Relaxed structures: InGa4PSb4

Biaxial strain was applied to InGa4PSb4 in the (10-10) plane. Positive strain is tensile. Indices refer to the conventional cell of the ordered crystal (R3m). The atoms and the rest of the lattice relaxed, so that the only stress is the imposed one.

InGa4PSb4 (R3m), +1% biaxial strain in the (10-10) plane, relaxed in PBEsol (VASP):
{"group": "Cm", "cell": {"a": 7.374, "b": 4.331, "c": 17.915, "beta": 97.63}, "sites": [["Ga", "2a", 0.1008, 0.5, 0.7994], ["Ga", "2a", 0.2003, 0, 0.5979], ["Ga", "2a", 0.2997, 0.5, 0.3964], ["Ga", "2a", 0.3977, 0, 0.1946], ["In", "2a", 0.0061, 0, 0.015], ["P", "2a", 0.0521, 0, 0.1587], ["Sb", "2a", 0.1483, 0.5, 0.9484], ["Sb", "2a", 0.2488, 0, 0.7479], ["Sb", "2a", 0.3484, 0.5, 0.5464], ["Sb", "2a", 0.4479, 0, 0.3453]]}

InGa4PSb4 (R3m), +2% biaxial strain in the (10-10) plane, relaxed in PBEsol (VASP):
{"group": "Cm", "cell": {"a": 7.321, "b": 4.374, "c": 18.077, "beta": 97.27}, "sites": [["Ga", "2a", 0.1019, 0.5, 0.7996], ["Ga", "2a", 0.2011, 0, 0.5981], ["Ga", "2a", 0.3006, 0.5, 0.3967], ["Ga", "2a", 0.3976, 0, 0.1949], ["In", "2a", 0.0073, 0, 0.0152], ["P", "2a", 0.0513, 0, 0.1582], ["Sb", "2a", 0.1471, 0.5, 0.9482], ["Sb", "2a", 0.2482, 0, 0.7477], ["Sb", "2a", 0.3476, 0.5, 0.5463], ["Sb", "2a", 0.4472, 0, 0.3452]]}

InGa4PSb4 (R3m), +3% biaxial strain in the (10-10) plane, relaxed in PBEsol (VASP):
{"group": "Cm", "cell": {"a": 7.269, "b": 4.417, "c": 18.24, "beta": 96.92}, "sites": [["Ga", "2a", 0.1029, 0.5, 0.7997], ["Ga", "2a", 0.2019, 0, 0.5982], ["Ga", "2a", 0.3016, 0.5, 0.3969], ["Ga", "2a", 0.3975, 0, 0.1951], ["In", "2a", 0.0087, 0, 0.0155], ["P", "2a", 0.0507, 0, 0.1578], ["Sb", "2a", 0.1458, 0.5, 0.948], ["Sb", "2a", 0.2474, 0, 0.7474], ["Sb", "2a", 0.3468, 0.5, 0.5461], ["Sb", "2a", 0.4466, 0, 0.3451]]}

InGa4PSb4 (R3m), +3% biaxial strain in the (10-10) plane, other dimensions held, relaxed in PBEsol (VASP):
{"group": "Cm", "cell": {"a": 7.427, "b": 4.417, "c": 18.277, "beta": 97.79}, "sites": [["Ga", "2a", 0.1022, 0.5, 0.8051], ["Ga", "2a", 0.1993, 0, 0.6033], ["Ga", "2a", 0.299, 0.5, 0.4019], ["Ga", "2a", 0.3986, 0, 0.2004], ["In", "2a", 0.4929, 0.5, 0.9853], ["P", "2a", 0.4481, 0.5, 0.8424], ["Sb", "2a", 0.0526, 0.5, 0.6545], ["Sb", "2a", 0.1523, 0, 0.4535], ["Sb", "2a", 0.2521, 0.5, 0.2521], ["Sb", "2a", 0.3528, 0, 0.0515]]}
